Li2Ag2SeTe (P-6m2)

Li2Ag2SeTe was built from K2Ag2SeTe (P-6m2) by replacing K by Li.

r2SCAN: meta-GGA DFT (VASP), gave the structure
HSE06: hybrid DFT (VASP), at the r2SCAN geometry
PBEsol: plane-wave DFT (VASP), relaxed for itself
PET-OMAD-S: machine-learned potential, relaxed for itself

Computing times, on virtual CPUs of a shared Intel Xeon server
Method | k-points | One run
r2SCAN (VASP) | 7×7×3 | not given
r2SCAN (GPAW) | 7×7×3 | 60 s on 2 CPUs
PBEsol (VASP) | 7×7×3 | not given
r2SCAN+D3(BJ) (GPAW) | 7×7×3 | 69 s on 2 CPUs
r2SCAN0 (VASP) | 4×4×2 | not given
HSE06 (VASP) | 6×6×3 | not given
PET-OMAD-S | n/a | under 1 s on 1 CPU
One run is the wall time to compute the 6-atom cell from scratch, at fixed geometry with those k-points, plus any analysis of its bands, orbitals and charges, which differs between methods. Semilocal runs correct the energies, forces and stresses of HSE06 (VASP) for a coarse k-mesh, and a single run's time leaves them out.

The cell's proportions changed by 41% as it relaxed. A machine-learned potential finds that this structure, once disturbed, distorts and gains at least 74 meV per atom. Spin-orbit coupling is left out of the properties listed below, though the crystal holds Te. The HSE06 k-mesh is coarse, which can put its gap about 0.1 eV off.

The crystal is hexagonal (P-6m2). Its primitive cell in extended XYZ format, in Å:
6
Lattice="4.6126 0 0 -2.3063 3.9946 0 0 0 6.9143" pbc="T T T"
Li 0 0 1.654
Li 0 0 5.26
Se 2.306 1.332 0
Ag 0 2.663 0
Ag 2.306 1.332 3.457
Te 0 2.663 3.457

At 0 K, PBEsol finds it unstable against strain.

Property | Method and value
Band gap (eV) | r2SCAN gives 0.10, HSE06 gives 0.48, PBEsol gives 0.00
Formation energy (eV/atom) | r2SCAN gives −0.578, PBEsol gives −0.489, PET-OMAD-S gives −0.479
Volume per atom (Å³) | r2SCAN gives 21.23, PBEsol gives 20.15, PET-OMAD-S gives 20.17
Harmonic-mean electron mass (m_e) | HSE06 gives 0.110
Harmonic-mean hole mass (m_e) | HSE06 gives 0.19
Highest TO phonon at Γ (cm⁻¹) | PBEsol gives 301, PET-OMAD-S gives 299

The r2SCAN gap is so narrow that the bands may be crossed or inverted. r2SCAN0 typically makes a semiconductor's gap 0.7 eV too wide. The hybrid r2SCAN0 in the program VASP disagrees on the band gap, giving 1.41 eV.